Crystal record: TaVTe8 (P422)

This crystal was derived from TaNbTe8 (P422; itself made from NbTe4 by substitution) by replacing Nb by V.

How was it computed?
VASP relaxed the cell in PBE, with PBE PAW potentials (V_sv, Te, Ta_pv), a 500 eV cutoff, Gaussian smearing of 0.1 eV. That geometry also served for r2SCAN (VASP). A copy was also relaxed with the machine-learned potential PET-OMat-S.

Computing times, on virtual CPUs of a shared server
Method | k-points | One run
PBE (VASP) | 5×5×5 | 4.6 min on 2 CPUs
r2SCAN (VASP) | 5×5×5 | 7 min on 4 CPUs
PET-OMat-S | n/a | under 1 s on 1 CPU
One run is the wall time to compute the 10-atom cell from scratch, at fixed geometry with those k-points, plus any analysis of its bands, orbitals and charges, which differs between methods.

The density of states is a broadened average over interpolated bands, and can be 20% or more from the value at the Fermi level itself. Bulk TaVTe8 was computed with parallel spins. At its relaxed geometry under PBE, one antiparallel start ends within 15 meV per magnetic atom, so the true order is left open.

Where are the atoms?
Tetragonal, P422 (No. 89), with a = 6.572 Å, c = 6.907 Å
V 1a (0, 0, 0)
Te 8p (0.140, 0.318, 0.244)
Ta 1b (0, 0, 1/2)

What does the calculation predict?
Formation energy (eV/atom): PBE gives −0.210, PET-OMat-S gives −0.225
Spin moment per atom (μB): PBE gives 0.05, r2SCAN gives 0.10
Volume per atom (Å³): PBE gives 29.83, PET-OMat-S gives 29.42
Bulk modulus (GPa): PET-OMat-S gives 32
Density of states at E_F (states/eV per atom): PBE gives 0.31, r2SCAN gives 0.21

It has no band gap in PBE, and the states at the Fermi level are mainly Te p and V d. Local-orbital PBE in the program CP2K has no result, as it didn't converge within the allowed steps.

What is known of its stability?
At 0 K, PET-OMat-S finds no imaginary vibration in a supercell of 80 atoms.